Relaxed structures: In3BN2P2

Hydrostatic pressure was applied to In3BN2P2. The atoms and the lattice relaxed at each pressure.

In3BN2P2 (P3m1), relaxed in TM (VASP):
{"group": "P3m1", "cell": {"a": 3.56, "c": 12.276}, "sites": [["B", "1a", 0, 0, 0.7759], ["In", "1a", 0, 0, 0.2753], ["In", "1c", "2/3", "1/3", 0.5103], ["In", "1c", "2/3", "1/3", 0.9629], ["N", "1a", 0, 0, 0.4485], ["N", "1a", 0, 0, 0.9015], ["P", "1c", "2/3", "1/3", 0.1675], ["P", "1c", "2/3", "1/3", 0.7181]]}

In3BN2P2 (P3m1), relaxed in AM05 (SIESTA):
{"group": "P3m1", "cell": {"a": 3.59, "c": 12.29}, "sites": [["B", "1a", 0, 0, 0.7753], ["In", "1a", 0, 0, 0.2742], ["In", "1c", "2/3", "1/3", 0.5098], ["In", "1c", "2/3", "1/3", 0.9631], ["N", "1a", 0, 0, 0.4484], ["N", "1a", 0, 0, 0.9023], ["P", "1c", "2/3", "1/3", 0.1688], ["P", "1c", "2/3", "1/3", 0.7181]]}

In3BN2P2 (P3m1), at 1.5 GPa, relaxed in r2SCAN (VASP):
{"group": "P3m1", "cell": {"a": 3.571, "c": 12.189}, "sites": [["B", "1a", 0, 0, 0.7766], ["In", "1a", 0, 0, 0.2737], ["In", "1c", "2/3", "1/3", 0.5091], ["In", "1c", "2/3", "1/3", 0.9637], ["N", "1a", 0, 0, 0.4478], ["N", "1a", 0, 0, 0.9027], ["P", "1c", "2/3", "1/3", 0.1688], ["P", "1c", "2/3", "1/3", 0.7174]]}

In3BN2P2 (P3m1), at 1.5 GPa, relaxed in PBEsol (Quantum ESPRESSO):
{"group": "P3m1", "cell": {"a": 3.535, "c": 12.197}, "sites": [["B", "1a", 0, 0, 0.7754], ["In", "1a", 0, 0, 0.2757], ["In", "1c", "2/3", "1/3", 0.5101], ["In", "1c", "2/3", "1/3", 0.9632], ["N", "1a", 0, 0, 0.4483], ["N", "1a", 0, 0, 0.9018], ["P", "1c", "2/3", "1/3", 0.1678], ["P", "1c", "2/3", "1/3", 0.7177]]}

In3BN2P2 (P3m1), at 1.5 GPa, relaxed in TM (VASP):
{"group": "P3m1", "cell": {"a": 3.54, "c": 12.244}, "sites": [["B", "1a", 0, 0, 0.7756], ["In", "1a", 0, 0, 0.2754], ["In", "1c", "2/3", "1/3", 0.5106], ["In", "1c", "2/3", "1/3", 0.9634], ["N", "1a", 0, 0, 0.4484], ["N", "1a", 0, 0, 0.9014], ["P", "1c", "2/3", "1/3", 0.1671], ["P", "1c", "2/3", "1/3", 0.718]]}

In3BN2P2 (P3m1), at 1.5 GPa, relaxed in AM05 (SIESTA):
{"group": "P3m1", "cell": {"a": 3.569, "c": 12.251}, "sites": [["B", "1a", 0, 0, 0.7749], ["In", "1a", 0, 0, 0.2746], ["In", "1c", "2/3", "1/3", 0.5102], ["In", "1c", "2/3", "1/3", 0.9634], ["N", "1a", 0, 0, 0.4484], ["N", "1a", 0, 0, 0.9022], ["P", "1c", "2/3", "1/3", 0.1685], ["P", "1c", "2/3", "1/3", 0.7179]]}

In3BN2P2 (P3m1), at 3 GPa, relaxed in r2SCAN (VASP):
{"group": "P3m1", "cell": {"a": 3.552, "c": 12.158}, "sites": [["B", "1a", 0, 0, 0.7762], ["In", "1a", 0, 0, 0.274], ["In", "1c", "2/3", "1/3", 0.5095], ["In", "1c", "2/3", "1/3", 0.964], ["N", "1a", 0, 0, 0.4479], ["N", "1a", 0, 0, 0.9026], ["P", "1c", "2/3", "1/3", 0.1685], ["P", "1c", "2/3", "1/3", 0.7173]]}

In3BN2P2 (P3m1), at 3 GPa, relaxed in PBEsol (Quantum ESPRESSO):
{"group": "P3m1", "cell": {"a": 3.515, "c": 12.168}, "sites": [["B", "1a", 0, 0, 0.775], ["In", "1a", 0, 0, 0.276], ["In", "1c", "2/3", "1/3", 0.5106], ["In", "1c", "2/3", "1/3", 0.9634], ["N", "1a", 0, 0, 0.4484], ["N", "1a", 0, 0, 0.9016], ["P", "1c", "2/3", "1/3", 0.1675], ["P", "1c", "2/3", "1/3", 0.7176]]}

In3BN2P2 (P3m1), at 3 GPa, relaxed in TM (VASP):
{"group": "P3m1", "cell": {"a": 3.52, "c": 12.218}, "sites": [["B", "1a", 0, 0, 0.7751], ["In", "1a", 0, 0, 0.2757], ["In", "1c", "2/3", "1/3", 0.5113], ["In", "1c", "2/3", "1/3", 0.9637], ["N", "1a", 0, 0, 0.4484], ["N", "1a", 0, 0, 0.9011], ["P", "1c", "2/3", "1/3", 0.1667], ["P", "1c", "2/3", "1/3", 0.718]]}

In3BN2P2 (P3m1), at 3 GPa, relaxed in AM05 (SIESTA):
{"group": "P3m1", "cell": {"a": 3.549, "c": 12.217}, "sites": [["B", "1a", 0, 0, 0.7745], ["In", "1a", 0, 0, 0.2749], ["In", "1c", "2/3", "1/3", 0.5106], ["In", "1c", "2/3", "1/3", 0.9636], ["N", "1a", 0, 0, 0.4485], ["N", "1a", 0, 0, 0.902], ["P", "1c", "2/3", "1/3", 0.1681], ["P", "1c", "2/3", "1/3", 0.7178]]}

In3BN2P2 (P3m1), at 6 GPa, relaxed in r2SCAN (VASP):
{"group": "P3m1", "cell": {"a": 3.517, "c": 12.102}, "sites": [["B", "1a", 0, 0, 0.7754], ["In", "1a", 0, 0, 0.2745], ["In", "1c", "2/3", "1/3", 0.5103], ["In", "1c", "2/3", "1/3", 0.9644], ["N", "1a", 0, 0, 0.448], ["N", "1a", 0, 0, 0.9022], ["P", "1c", "2/3", "1/3", 0.1679], ["P", "1c", "2/3", "1/3", 0.7172]]}

In3BN2P2 (P3m1), at 6 GPa, relaxed in PBEsol (Quantum ESPRESSO):
{"group": "P3m1", "cell": {"a": 3.479, "c": 12.117}, "sites": [["B", "1a", 0, 0, 0.7743], ["In", "1a", 0, 0, 0.2766], ["In", "1c", "2/3", "1/3", 0.5115], ["In", "1c", "2/3", "1/3", 0.9638], ["N", "1a", 0, 0, 0.4485], ["N", "1a", 0, 0, 0.9011], ["P", "1c", "2/3", "1/3", 0.1667], ["P", "1c", "2/3", "1/3", 0.7175]]}

In3BN2P2 (P3m1), at 6 GPa, relaxed in TM (VASP):
{"group": "P3m1", "cell": {"a": 3.483, "c": 12.172}, "sites": [["B", "1a", 0, 0, 0.7743], ["In", "1a", 0, 0, 0.2764], ["In", "1c", "2/3", "1/3", 0.5124], ["In", "1c", "2/3", "1/3", 0.964], ["N", "1a", 0, 0, 0.4486], ["N", "1a", 0, 0, 0.9005], ["P", "1c", "2/3", "1/3", 0.1659], ["P", "1c", "2/3", "1/3", 0.7179]]}

In3BN2P2 (P3m1), at 6 GPa, relaxed in AM05 (SIESTA):
{"group": "P3m1", "cell": {"a": 3.511, "c": 12.159}, "sites": [["B", "1a", 0, 0, 0.7738], ["In", "1a", 0, 0, 0.2755], ["In", "1c", "2/3", "1/3", 0.5114], ["In", "1c", "2/3", "1/3", 0.964], ["N", "1a", 0, 0, 0.4487], ["N", "1a", 0, 0, 0.9016], ["P", "1c", "2/3", "1/3", 0.1674], ["P", "1c", "2/3", "1/3", 0.7176]]}
